Relaxed structures: LaYAl2O6

In LaYAl2O6, every La atom was replaced by Sc, Ti or Lu. Each began in the structure of LaYAl2O6, and the atoms and the lattice relaxed within its symmetry.

LuYAl2O6 (R32), unstable to distortion according to a learned potential, relaxed in PBEsol (VASP):
{"group": "R32", "cell": {"a": 5.231, "c": 12.522}, "sites": [["Al", "6c", 0, 0, 0.25], ["Lu", "3a", 0, 0, 0], ["O", "9d", 0, 0.4139, 0], ["O", "9e", 0, 0.5771, 0.5], ["Y", "3b", 0, 0, 0.5]]}
